Relaxed structures: Al2TaC3

Biaxial strain was applied to Al2TaC3 in the (10-10) plane. Positive strain is tensile. Indices refer to the conventional cell of the ordered crystal (P-3m1). On the cubic axes of the simpler crystal in which Al and Ta aren't told apart, (10-10) is of the type {211}. The atoms and the rest of the lattice relaxed, so that the only stress is the imposed one.

Al2TaC3 (P-3m1), relaxed in BEEF-vdW (VASP):
{"group": "P-3m1", "cell": {"a": 3.085, "c": 7.534}, "sites": [["Al", "2d", "1/3", "2/3", 0.8416], ["C", "1a", 0, 0, 0], ["C", "2d", "1/3", "2/3", 0.331], ["Ta", "1b", 0, 0, 0.5]]}

Al2TaC3 (P-3m1), -2% biaxial strain in the (10-10) plane, relaxed in PBEsol (our DFT code):
{"group": "C2/m", "cell": {"a": 5.381, "b": 3.005, "c": 7.346, "beta": 90.28}, "sites": [["Al", "4i", 0.1687, 0.5, 0.8419], ["C", "2a", 0, 0, 0], ["C", "4i", 0.1674, 0.5, 0.3305], ["Ta", "2c", 0, 0, 0.5]]}

Al2TaC3 (P-3m1), -2% biaxial strain in the (10-10) plane, relaxed in r2SCAN (our DFT code):
{"group": "C2/m", "cell": {"a": 5.401, "b": 3.018, "c": 7.348, "beta": 90.05}, "sites": [["Al", "4i", 0.1693, 0.5, 0.1565], ["C", "2a", 0, 0, 0], ["C", "4i", 0.1682, 0.5, 0.6687], ["Ta", "2c", 0, 0, 0.5]]}

Al2TaC3 (P-3m1), -2% biaxial strain in the (10-10) plane, relaxed in HSE06 (our DFT code):
{"group": "C2/m", "cell": {"a": 5.397, "b": 3.017, "c": 7.324, "beta": 90.1}, "sites": [["Al", "4i", 0.1702, 0.5, 0.8429], ["C", "2a", 0, 0, 0], ["C", "4i", 0.1674, 0.5, 0.3322], ["Ta", "2c", 0, 0, 0.5]]}

Al2TaC3 (P-3m1), -1% biaxial strain in the (10-10) plane, relaxed in PBEsol (our DFT code):
{"group": "C2/m", "cell": {"a": 5.346, "b": 3.036, "c": 7.421, "beta": 90.12}, "sites": [["Al", "4i", 0.1678, 0.5, 0.8415], ["C", "2a", 0, 0, 0], ["C", "4i", 0.167, 0.5, 0.3313], ["Ta", "2c", 0, 0, 0.5]]}

Al2TaC3 (P-3m1), -1% biaxial strain in the (10-10) plane, relaxed in r2SCAN (our DFT code):
{"group": "C2/m", "cell": {"a": 5.368, "b": 3.049, "c": 7.423, "beta": 90.06}, "sites": [["Al", "4i", 0.168, 0.5, 0.1568], ["C", "2a", 0, 0, 0], ["C", "4i", 0.1675, 0.5, 0.6679], ["Ta", "2c", 0, 0, 0.5]]}

Al2TaC3 (P-3m1), -1% biaxial strain in the (10-10) plane, relaxed in HSE06 (our DFT code):
{"group": "C2/m", "cell": {"a": 5.369, "b": 3.048, "c": 7.399, "beta": 90.09}, "sites": [["Al", "4i", 0.1691, 0.5, 0.8428], ["C", "2a", 0, 0, 0], ["C", "4i", 0.1668, 0.5, 0.333], ["Ta", "2c", 0, 0, 0.5]]}

Al2TaC3 (P-3m1), +1% biaxial strain in the (10-10) plane, relaxed in PBEsol (our DFT code):
{"group": "C2/m", "cell": {"a": 5.276, "b": 3.097, "c": 7.571, "beta": 90.04}, "sites": [["Al", "4i", 0.1656, 0.5, 0.1596], ["C", "2a", 0, 0, 0], ["C", "4i", 0.166, 0.5, 0.6674], ["Ta", "2c", 0, 0, 0.5]]}

Al2TaC3 (P-3m1), +1% biaxial strain in the (10-10) plane, relaxed in r2SCAN (our DFT code):
{"group": "C2/m", "cell": {"a": 5.302, "b": 3.111, "c": 7.573, "beta": 90.18}, "sites": [["Al", "4i", 0.1653, 0.5, 0.8423], ["C", "2a", 0, 0, 0], ["C", "4i", 0.1654, 0.5, 0.3334], ["Ta", "2c", 0, 0, 0.5]]}

Al2TaC3 (P-3m1), +1% biaxial strain in the (10-10) plane, relaxed in HSE06 (our DFT code):
{"group": "C2/m", "cell": {"a": 5.295, "b": 3.109, "c": 7.548, "beta": 90.0}, "sites": [["Al", "4i", 0.164, 0.5, 0.158], ["C", "2a", 0, 0, 0], ["C", "4i", 0.1662, 0.5, 0.6658], ["Ta", "2c", 0, 0, 0.5]]}

Al2TaC3 (P-3m1), +2% biaxial strain in the (10-10) plane, relaxed in PBEsol (our DFT code):
{"group": "C2/m", "cell": {"a": 5.244, "b": 3.128, "c": 7.646, "beta": 90.04}, "sites": [["Al", "4i", 0.1646, 0.5, 0.8398], ["C", "2a", 0, 0, 0], ["C", "4i", 0.165, 0.5, 0.3332], ["Ta", "2c", 0, 0, 0.5]]}

Al2TaC3 (P-3m1), +2% biaxial strain in the (10-10) plane, relaxed in BEEF-vdW (VASP):
{"group": "C2/m", "cell": {"a": 5.278, "b": 3.147, "c": 7.685, "beta": 90.24}, "sites": [["Al", "4i", 0.1641, 0.5, 0.8405], ["C", "2a", 0, 0, 0], ["C", "4i", 0.1645, 0.5, 0.3322], ["Ta", "2c", 0, 0, 0.5]]}

Al2TaC3 (P-3m1), +2% biaxial strain in the (10-10) plane, relaxed in r2SCAN (our DFT code):
{"group": "C2/m", "cell": {"a": 5.271, "b": 3.142, "c": 7.648, "beta": 90.48}, "sites": [["Al", "4i", 0.164, 0.5, 0.8418], ["C", "2a", 0, 0, 0], ["C", "4i", 0.1638, 0.5, 0.334], ["Ta", "2c", 0, 0, 0.5]]}

Al2TaC3 (P-3m1), +2% biaxial strain in the (10-10) plane, relaxed in HSE06 (our DFT code):
{"group": "C2/m", "cell": {"a": 5.265, "b": 3.14, "c": 7.623, "beta": 90.21}, "sites": [["Al", "4i", 0.1623, 0.5, 0.8413], ["C", "2a", 0, 0, 0], ["C", "4i", 0.165, 0.5, 0.3348], ["Ta", "2c", 0, 0, 0.5]]}

Al2TaC3 (P-3m1), +2% biaxial strain in the (10-10) plane, other dimensions held, relaxed in PBEsol (our DFT code):
{"group": "C2/m", "cell": {"a": 5.311, "b": 3.128, "c": 7.646, "beta": 90.0}, "sites": [["Al", "4i", 0.1651, 0.5, 0.8403], ["C", "2a", 0, 0, 0], ["C", "4i", 0.1657, 0.5, 0.334], ["Ta", "2c", 0, 0, 0.5]]}

Al2TaC3 (P-3m1), +2% biaxial strain in the (10-10) plane, other dimensions held, relaxed in r2SCAN (our DFT code):
{"group": "C2/m", "cell": {"a": 5.335, "b": 3.142, "c": 7.648, "beta": 90.0}, "sites": [["Al", "4i", 0.1646, 0.5, 0.8423], ["C", "2a", 0, 0, 0], ["C", "4i", 0.1657, 0.5, 0.3348], ["Ta", "2c", 0, 0, 0.5]]}

Al2TaC3 (P-3m1), +2% biaxial strain in the (10-10) plane, other dimensions held, relaxed in HSE06 (our DFT code):
{"group": "C2/m", "cell": {"a": 5.332, "b": 3.14, "c": 7.623, "beta": 90.0}, "sites": [["Al", "4i", 0.1632, 0.5, 0.8421], ["C", "2a", 0, 0, 0], ["C", "4i", 0.166, 0.5, 0.3356], ["Ta", "2c", 0, 0, 0.5]]}
